Relaxed structures: AlAs

In strained AlAs, one As atom in 27 was replaced by Ge or Se. All runs used one cell of 54 atoms, in which the atoms and the lattice normal to the strained plane relaxed.

Ge substituting for As in AlAs (I-4m2), under -1% of biaxial strain in the (001) plane, 1 in 27, spin-polarized, relaxed in PBEsol (GPAW):
{"group": "I-4m2", "cell": {"a": 11.921, "c": 17.317}, "sites": [["Al", "2b", 0, 0, 0.5], ["Al", "4e", 0, 0, 0.1666], ["Al", "8g", 0.1667, 0.1667, 0], ["Al", "8i", 0, 0.3328, 0.4994], ["Al", "8i", 0, 0.3333, 0.1668], ["Al", "8i", 0, 0.3356, 0.8346], ["Al", "16j", 0.1662, 0.1672, 0.6669], ["As", "4f", 0, 0.5, 0.0835], ["As", "8h", 0.1668, 0.3332, 0.25], ["As", "8i", 0, 0.1661, 0.4161], ["As", "8i", 0, 0.1666, 0.0834], ["As", "8i", 0, 0.1675, 0.7505], ["As", "16j", 0.1669, 0.3329, 0.5826], ["Ge", "2d", 0, 0.5, 0.75]]}

Se substituting for As in AlAs (I-4m2), under -1% of biaxial strain in the (001) plane, 1 in 27, relaxed in PBEsol (GPAW):
{"group": "I-4m2", "cell": {"a": 11.921, "c": 17.245}, "sites": [["Al", "2b", 0, 0, 0.5], ["Al", "4e", 0, 0, 0.1662], ["Al", "8g", 0.1662, 0.1662, 0], ["Al", "8i", 0, 0.3277, 0.8365], ["Al", "8i", 0, 0.3334, 0.1667], ["Al", "8i", 0, 0.3336, 0.4992], ["Al", "16j", 0.1662, 0.1675, 0.3331], ["As", "4f", 0, 0.5, 0.0836], ["As", "8h", 0.1663, 0.3337, 0.25], ["As", "8i", 0, 0.1664, 0.4166], ["As", "8i", 0, 0.1667, 0.7495], ["As", "8i", 0, 0.1669, 0.0834], ["As", "16j", 0.166, 0.3323, 0.5831], ["Se", "2d", 0, 0.5, 0.75]]}
